Computed properties of Mo2VC (P63/mmc)

This crystal was derived from Ti2VC (P63/mmc; itself made from Ti2AlC by substitution) by replacing Ti by Mo.

Method
Our DFT code relaxed the cell in r2SCAN, with our DFT code's soft PAW datasets, plane waves to 500 eV, Gaussian smearing of 0.1 eV. A copy was also relaxed with the hybrid HSE06 (our DFT code) and PBEsol (our DFT code).

Computing times, on virtual CPUs of a shared AMD EPYC server
Method | k-points | One run
r2SCAN (our DFT code) | 14×14×3 | 72 s on 1 CPU
r2SCAN (VASP) | 14×14×3 | not given
PBEsol (our DFT code) | 14×14×3 | 50 s on 1 CPU
r2SCAN+D3(BJ) (our DFT code) | 14×14×3 | 38 s on 1 CPU
SCAN+rVV10 (VASP) | 14×14×3 | not given
HSE06 (our DFT code) | 11×11×3 | 49 s on 8 CPUs
PBEsol+DMFT (w2dynamics) | 16×16×4 | not given
One run is the wall time to compute the 8-atom cell from scratch, at fixed geometry with those k-points, plus any analysis of its bands, orbitals and charges, which differs between methods. DMFT's k-points and times are for primitive cells, which can have fewer atoms, and one run covers its bands and all the iterations of its loop.

A machine-learned potential finds that this structure, once disturbed, distorts and gains at least 80 meV per atom. r2SCAN tends to overstate a metal's moments. The formation energy's elemental references include diamond-cubic C. HSE06 tends to make a metal's bands too wide and its moments too large, so a GGA is often nearer to measurement. The density of states is a broadened average over interpolated bands, and can be 20% or more from the value at the Fermi level itself. Bulk Mo2VC was computed with parallel spins. At its relaxed geometry under PBEsol, one antiparallel start ends within 15 meV per magnetic atom, so the true order is left open. That test may not hold for r2SCAN, which finds much larger moments.

Structure
data_Mo2VC
_symmetry_space_group_name_H-M 'P63/mmc'
_symmetry_Int_Tables_number 194
_cell_length_a 2.984
_cell_length_b 2.984
_cell_length_c 13.66
_cell_angle_alpha 90
_cell_angle_beta 90
_cell_angle_gamma 120
loop_
_atom_site_label
_atom_site_fract_x
_atom_site_fract_y
_atom_site_fract_z
C1 0 0 0
Mo1 0.3333 0.6667 0.0887
V1 0.6667 0.3333 0.25

Stability
At 0 K, PBEsol finds it unstable, with imaginary vibration at the zone centre (down to 42i cm⁻¹). In r2SCAN it is unstable against its elements.

Properties
Method | Formation energy (eV/atom) | Spin moment per atom (μB) | Volume per atom (Å³) | Density of states at E_F (states/eV per atom)
r2SCAN | 0.023 | 0.20 | 13.17 | 0.57
HSE06 | 0.004 | 0.24 | 13.05 | 0.45
PBEsol | 0.038 | 0.16 | 12.84 | 0.78

It has no band gap in r2SCAN, and the states at the Fermi level are mainly Mo d and V d. It has none in HSE06 either. Dynamical mean-field theory (PBEsol+DMFT in w2dynamics; U = 3.2 eV and J = 0.53 eV on Mo d; U = 4.9 eV and J = 0.64 eV on V d) describes the paramagnet at 600 K. Such results depend on U and J. The paramagnet is a Fermi liquid. It has a mass enhancement of 1.4 and no large unscreened d moment.